Crystal record: Co4Pt4Ni (I4/mmm)

The starting structure is a calculated one from the Alexandria database (agm006040408).

Method
We optimised the atoms and lattice with plane-wave PBEsol in our DFT code, keeping the symmetry. We then ran the hybrid HSE06 (our DFT code) on the result. For comparison we relaxed it with the machine-learned potential PET-OMat-S.

Computing times, on virtual CPUs of a shared AMD EPYC server
Method | k-points | One run
PBEsol (our DFT code) | 9×9×9 | 92 s on 1 CPU
r2SCAN (GPAW) | 9×9×9 | not given
HSE06 (our DFT code) | 9×9×9 | 1.8 min on 16 CPUs
PET-OMat-S | n/a | under 1 s on 1 CPU
PBEsol+DMFT (w2dynamics) | 10×10×10 | not given
One run is the wall time to compute the 9-atom cell from scratch, at fixed geometry with those k-points, plus any analysis of its bands, orbitals and charges, which differs between methods. DMFT's k-points and times are for primitive cells, which can have fewer atoms, and one run covers its bands and all the iterations of its loop.

HSE06 tends to make a metal's bands too wide and its moments too large, so a GGA is often nearer to measurement. The density of states is a broadened average over interpolated bands, and can be 20% or more from the value at the Fermi level itself. Bulk Co4Pt4Ni was computed with parallel spins. At its relaxed geometry under PBEsol, the lower of two antiparallel starts ends about 30 meV per magnetic atom higher, and no other order was tried.

Structure
The crystal is tetragonal (I4/mmm). Its primitive cell in fractional coordinates:
a, b, c = 5.892, 5.892, 5.892 Å; α, β, γ = 95.47°, 95.47°, 144.05°
Co 0 0.3477 0.3477
Co 0 0.6523 0.6523
Co 0.3477 0 0.3477
Co 0.6523 0 0.6523
Ni 0 0 0
Pt 0.3334 0.3334 0.6669
Pt 0.6666 0.6666 0.3331
Pt 0.3334 0.6666 0
Pt 0.6666 0.3334 0

Properties
Property | Method and value
Formation energy (eV/atom) | PBEsol gives −0.051, PET-OMat-S gives −0.074
Spin moment per atom (μB) | PBEsol gives 0.98, HSE06 gives 1.15
Volume per atom (Å³) | PBEsol gives 12.69, PET-OMat-S gives 13.17
Bulk modulus (GPa) | PBEsol gives 252, PET-OMat-S gives 177
Density of states at E_F (states/eV per atom) | PBEsol gives 0.96, HSE06 gives 0.44

It has no band gap in PBEsol, and the states at the Fermi level are mainly Co d and Pt d. It has none in HSE06 either. Dynamical mean-field theory (PBEsol+DMFT in w2dynamics; U = 7.3 eV and J = 0.88 eV on Co d; U = 8.5 eV and J = 0.93 eV on Ni d) describes the paramagnet at 600 K. Such results depend on U and J. The paramagnet is a metal whose quasiparticles are damped, so its mass enhancement is rough. It has a mass enhancement of 2.5 and unscreened d moments of up to 1.1 μB.

Stability
At 0 K, PBEsol finds no imaginary vibration at the zone centre.